Trigonal Nb5Mo4 from first principles

The starting structure is a guess, made by putting other elements into another crystal's structure, and relaxing or resizing it with learned potentials.

r2SCAN: meta-GGA DFT (our DFT code), gave the structure
HSE06: hybrid DFT (our DFT code), relaxed for itself
PBEsol: plane-wave DFT (our DFT code), relaxed for itself

Computing times, on virtual CPUs of a shared AMD EPYC server
Method | k-points | One run
r2SCAN (our DFT code) | 8×8×4 | 47 s on 1 CPU
PBEsol (our DFT code) | 8×8×4 | 24 s on 1 CPU
TM (VASP) | 8×8×4 | not given
r2SCAN+SOC (our DFT code) | 8×8×4 | 66 s on 2 CPUs
HSE06 (our DFT code) | 8×8×4 | 74 s on 6 CPUs
HISS (our DFT code) | 8×8×4 | 87 s on 6 CPUs
One run is the wall time to compute the 9-atom cell from scratch, at fixed geometry with those k-points, plus any analysis of its bands, orbitals and charges, which differs between methods.

HSE06 tends to make a metal's bands too wide and its moments too large, so a GGA is often nearer to measurement. The density of states is a broadened average over interpolated bands, and can be 20% or more from the value at the Fermi level itself.

The crystal is trigonal (P-3m1). Its primitive cell in extended XYZ format, in Å:
9
Lattice="4.5557 0 0 -2.2779 3.9454 0 0 0 8.4142" pbc="T T T"
Nb 0 0 0
Nb 0 2.63 1.829
Nb 2.278 1.315 6.585
Nb 0 2.63 4.743
Nb 2.278 1.315 3.671
Mo 0 0 2.838
Mo 0 0 5.576
Mo 0 2.63 7.477
Mo 2.278 1.315 0.937

Property | r2SCAN | HSE06 | PBEsol
Formation energy (eV/atom) | −0.130 | −0.139 | −0.125
Volume per atom (Å³) | 16.80 | 16.57 | 16.41
Bulk modulus (GPa) | 217 | n/a | 225
Density of states at E_F (states/eV per atom) | 0.62 | 0.54 | 0.60

It has no band gap in r2SCAN, and the states at the Fermi level are mainly Nb d and Mo d. It has none in HSE06 or HISS either.

The measured C11 is 336.3 GPa at 298 K (Katahara, 1977; on samples of about this composition whose sites are disordered), while r2SCAN gives 302 GPa. The measured C12 is 141.8 GPa at 298 K (Katahara, 1977; on samples of about this composition whose sites are disordered), while r2SCAN gives 171 GPa. The measured C44 is 51.25 GPa at 298 K (Katahara, 1977; on samples of about this composition whose sites are disordered), while r2SCAN gives 100 GPa. The measured bulk modulus is 206.6 GPa at 298 K (Katahara, 1977; on samples of about this composition whose sites are disordered), while r2SCAN gives 217 GPa.

At 0 K, PBEsol finds no imaginary vibration at the zone centre.